Relaxed structures: AgC6F5

In AgC6F5, every Ag atom was replaced by Cu or Au. Each began in the structure of AgC6F5, and the atoms and the lattice relaxed within its symmetry.

CuC6F5 (Cmcm), unstable to distortion according to a learned potential, relaxed in rev-vdW-DF2 (VASP):
{"group": "Cmcm", "cell": {"a": 9.954, "b": 11.039, "c": 5.3}, "sites": [["C", "4c", 0, 0.1341, 0.75], ["C", "4c", 0, 0.3924, 0.75], ["C", "8g", 0.1189, 0.2036, 0.75], ["C", "8g", 0.121, 0.3293, 0.75], ["Cu", "4a", 0, 0, 0], ["F", "4c", 0, 0.4857, 0.25], ["F", "8g", 0.2381, 0.3914, 0.75], ["F", "8g", 0.2407, 0.1478, 0.75]]}

CuC6F5 (Cmcm), unstable to distortion according to a learned potential, relaxed in r2SCAN+D3(BJ) (VASP):
{"group": "Cmcm", "cell": {"a": 9.679, "b": 11.022, "c": 5.253}, "sites": [["C", "4c", 0, 0.1339, 0.75], ["C", "4c", 0, 0.3918, 0.75], ["C", "8g", 0.1216, 0.2035, 0.75], ["C", "8g", 0.1238, 0.3288, 0.75], ["Cu", "4a", 0, 0, 0], ["F", "4c", 0, 0.4869, 0.25], ["F", "8g", 0.2438, 0.3907, 0.75], ["F", "8g", 0.2462, 0.1479, 0.75]]}

AuC6F5 (Cmcm), relaxed in rev-vdW-DF2 (VASP):
{"group": "Cmcm", "cell": {"a": 10.256, "b": 11.221, "c": 5.466}, "sites": [["Au", "4a", 0, 0, 0], ["C", "4c", 0, 0.148, 0.75], ["C", "4c", 0, 0.401, 0.75], ["C", "8g", 0.1162, 0.2156, 0.75], ["C", "8g", 0.1177, 0.3392, 0.75], ["F", "4c", 0, 0.479, 0.25], ["F", "8g", 0.2308, 0.4006, 0.75], ["F", "8g", 0.2339, 0.1602, 0.75]]}

AuC6F5 (Cmcm), relaxed in r2SCAN+D3(BJ) (VASP):
{"group": "Cmcm", "cell": {"a": 10.068, "b": 11.221, "c": 5.422}, "sites": [["Au", "4a", 0, 0, 0], ["C", "4c", 0, 0.148, 0.75], ["C", "4c", 0, 0.4001, 0.75], ["C", "8g", 0.1177, 0.2156, 0.75], ["C", "8g", 0.1193, 0.3386, 0.75], ["F", "4c", 0, 0.4805, 0.25], ["F", "8g", 0.234, 0.3996, 0.75], ["F", "8g", 0.2369, 0.1604, 0.75]]}
